Relaxed structures: Nb2Si3C5

In Nb2Si3C5, every Si atom was replaced by Ge or Ta. Each began in the structure of Nb2Si3C5, and the atoms and the lattice relaxed within its symmetry.

Nb2Si3C5 (R3m), relaxed in revPBE (SIESTA):
{"group": "R3m", "cell": {"a": 3.212, "c": 41.19}, "sites": [["C", "3a", 0, 0, 0.1297], ["C", "3a", 0, 0, 0.4026], ["C", "3a", 0, 0, 0.6003], ["C", "3a", 0, 0, 0.8726], ["C", "3a", 0, 0, 0.9952], ["Nb", "3a", 0, 0, 0.0481], ["Nb", "3a", 0, 0, 0.1836], ["Si", "3a", 0, 0, 0.4508], ["Si", "3a", 0, 0, 0.6478], ["Si", "3a", 0, 0, 0.9194]]}

Nb2Ge3C5 (R3m), relaxed in revPBE (SIESTA):
{"group": "R3m", "cell": {"a": 3.325, "c": 42.624}, "sites": [["C", "3a", 0, 0, 0.0021], ["C", "3a", 0, 0, 0.1302], ["C", "3a", 0, 0, 0.3999], ["C", "3a", 0, 0, 0.5999], ["C", "3a", 0, 0, 0.8675], ["Ge", "3a", 0, 0, 0.0819], ["Ge", "3a", 0, 0, 0.3513], ["Ge", "3a", 0, 0, 0.5492], ["Nb", "3a", 0, 0, 0.8166], ["Nb", "3a", 0, 0, 0.9514]]}

Nb2Ta3C5 (R3m), unstable to distortion according to a learned potential, relaxed in revPBE (SIESTA):
{"group": "R3m", "cell": {"a": 3.652, "c": 35.41}, "sites": [["C", "3a", 0, 0, 0.1238], ["C", "3a", 0, 0, 0.3893], ["C", "3a", 0, 0, 0.5997], ["C", "3a", 0, 0, 0.8659], ["C", "3a", 0, 0, 0.9917], ["Nb", "3a", 0, 0, 0.0582], ["Nb", "3a", 0, 0, 0.1847], ["Ta", "3a", 0, 0, 0.4505], ["Ta", "3a", 0, 0, 0.6588], ["Ta", "3a", 0, 0, 0.9273]]}

Nb2Ge3C5 (R3m), held on the lattice of Nb2Si3C5, relaxed in PBEsol (Quantum ESPRESSO):
{"group": "R3m", "cell": {"a": 3.173, "c": 40.64}, "sites": [["C", "3a", 0, 0, 0.1311], ["C", "3a", 0, 0, 0.4015], ["C", "3a", 0, 0, 0.6003], ["C", "3a", 0, 0, 0.8708], ["C", "3a", 0, 0, 0.9971], ["Ge", "3a", 0, 0, 0.4507], ["Ge", "3a", 0, 0, 0.6486], ["Ge", "3a", 0, 0, 0.9185], ["Nb", "3a", 0, 0, 0.0484], ["Nb", "3a", 0, 0, 0.183]]}

Nb2Ge3C5 (R3m), held on the lattice of Nb2Si3C5, relaxed in revPBE (SIESTA):
{"group": "R3m", "cell": {"a": 3.212, "c": 41.191}, "sites": [["C", "3a", 0, 0, 0.1316], ["C", "3a", 0, 0, 0.4012], ["C", "3a", 0, 0, 0.6002], ["C", "3a", 0, 0, 0.8705], ["C", "3a", 0, 0, 0.9974], ["Ge", "3a", 0, 0, 0.4506], ["Ge", "3a", 0, 0, 0.6485], ["Ge", "3a", 0, 0, 0.9183], ["Nb", "3a", 0, 0, 0.0484], ["Nb", "3a", 0, 0, 0.1831]]}
